Mn4GaAl (Cmmm)

The starting structure is a calculated one from the Alexandria database (agm005912771).

How was it computed?
Structure relaxed by r2SCAN in the program VASP. Relaxed separately: PBEsol (VASP) and the machine-learned potential SevenNet-l3i5.

Computing times, on virtual CPUs of a shared Intel Xeon server
Method | k-points | One run
r2SCAN (VASP) | 10×10×9 | not given
r2SCAN (GPAW) | 10×10×9 | 4.3 min on 8 CPUs
PBEsol (VASP) | 10×10×9 | not given
SCAN (VASP) | 10×10×9 | not given
MGGAC (VASP) | 10×10×9 | not given
SevenNet-l3i5 | n/a | under 1 s on 1 CPU
PBEsol+DMFT (w2dynamics) | 10×8×10 | not given
One run is the wall time to compute the 6-atom cell from scratch, at fixed geometry with those k-points, plus any analysis of its bands, orbitals and charges, which differs between methods. DMFT's k-points and times are for primitive cells, which can have fewer atoms, and one run covers its bands and all the iterations of its loop.

The properties listed below are for a state with no moment on Mn. The formation energy's elemental references include antiferromagnetic fcc Mn. The density of states is a broadened average over interpolated bands, and can be 20% or more from the value at the Fermi level itself. A review of the runs doubts the formation energy from r2SCAN (VASP) and SCAN (VASP), as a missing or small moment may come from starting with too little spin, or none.

Where are the atoms?
The crystal is orthorhombic (Cmmm). Its primitive cell in extended XYZ format, in Å:
6
Lattice="1.9648 -4.4037 0 1.9648 4.4037 0 0 0 3.9303" pbc="T T T"
Al 1.965 0 1.965
Mn 1.965 -1.562 0
Mn 1.965 1.562 0
Mn 1.965 -2.839 1.965
Mn 1.965 2.839 1.965
Ga 0 0 0

What is known of its stability?
At 0 K, SevenNet-l3i5 finds no imaginary vibration in a supercell of 48 atoms. In r2SCAN it is unstable against its elements.

What does the calculation predict?
Formation energy (eV/atom): r2SCAN gives 0.102, PBEsol gives −0.228, SevenNet-l3i5 gives −0.167
Volume per atom (Å³): r2SCAN gives 11.34, PBEsol gives 11.25, SevenNet-l3i5 gives 12.20
Bulk modulus (GPa): SevenNet-l3i5 gives 120
Density of states at E_F (states/eV per atom): r2SCAN gives 1.00, PBEsol gives 0.96

It has no band gap in r2SCAN, and the states at the Fermi level are mainly Mn d. Dynamical mean-field theory (PBEsol+DMFT in w2dynamics; U = 6 eV and J = 0.76 eV on Mn d) describes the paramagnet at 600 K. Such results depend on U and J. The paramagnet is a Fermi liquid. It has a mass enhancement of 1.5 and no large unscreened d moment.